Relaxed structures: Ag5F3I2

Hydrostatic pressure was applied to Ag5F3I2. The atoms and the lattice relaxed at each pressure.

Ag5F3I2 (Immm), unstable to distortion according to a learned potential, relaxed in PBE+D3(BJ) (GPAW):
{"group": "Immm", "cell": {"a": 3.985, "b": 5.411, "c": 17.928}, "sites": [["Ag", "2c", 0, 0, 0.5], ["Ag", "4i", 0, 0, 0.0855], ["Ag", "4i", 0, 0, 0.2571], ["F", "2b", 0, 0.5, 0.5], ["F", "4j", 0, 0.5, 0.3121], ["I", "4j", 0, 0.5, 0.1209]]}

Ag5F3I2 (Immm), at 1.5 GPa, relaxed in PBE+D3(BJ) (GPAW):
{"group": "Immm", "cell": {"a": 3.966, "b": 5.357, "c": 17.713}, "sites": [["Ag", "2c", 0, 0, 0.5], ["Ag", "4i", 0, 0, 0.0849], ["Ag", "4i", 0, 0, 0.2563], ["F", "2b", 0, 0.5, 0.5], ["F", "4j", 0, 0.5, 0.3141], ["I", "4j", 0, 0.5, 0.1219]]}

Ag5F3I2 (Immm), at 3 GPa, relaxed in PBE+D3(BJ) (GPAW):
{"group": "Immm", "cell": {"a": 3.948, "b": 5.309, "c": 17.534}, "sites": [["Ag", "2c", 0, 0, 0.5], ["Ag", "4i", 0, 0, 0.0844], ["Ag", "4i", 0, 0, 0.2557], ["F", "2b", 0, 0.5, 0.5], ["F", "4j", 0, 0.5, 0.3157], ["I", "4j", 0, 0.5, 0.1226]]}

Ag5F3I2 (Immm), at 4.5 GPa, relaxed in PBE+D3(BJ) (GPAW):
{"group": "Immm", "cell": {"a": 3.932, "b": 5.266, "c": 17.384}, "sites": [["Ag", "2c", 0, 0, 0.5], ["Ag", "4i", 0, 0, 0.084], ["Ag", "4i", 0, 0, 0.2552], ["F", "2b", 0, 0.5, 0.5], ["F", "4j", 0, 0.5, 0.317], ["I", "4j", 0, 0.5, 0.1233]]}
